Relaxed structures: MoWO5

In MoWO5 at 10 GPa, every Mo atom was replaced by Ti or Sn. Each began in the structure of MoWO5, and the atoms and the lattice relaxed at 10 GPa within its symmetry.

TiWO5 (I4mm), at 10 GPa, relaxed in PBE (VASP):
{"group": "I4mm", "cell": {"a": 5.14, "c": 8.724}, "sites": [["O", "2a", 0, 0, 0.0014], ["O", "8c", 0.2479, 0.2479, 0.748], ["Ti", "2a", 0, 0, 0.2095], ["W", "2a", 0, 0, 0.7971]]}

SnWO5 (I4mm), at 10 GPa, relaxed in PBE (VASP):
{"group": "I4mm", "cell": {"a": 5.306, "c": 8.644}, "sites": [["O", "2a", 0, 0, 0.996], ["O", "8c", 0.2411, 0.2411, 0.7471], ["Sn", "2a", 0, 0, 0.2233], ["W", "2a", 0, 0, 0.7924]]}
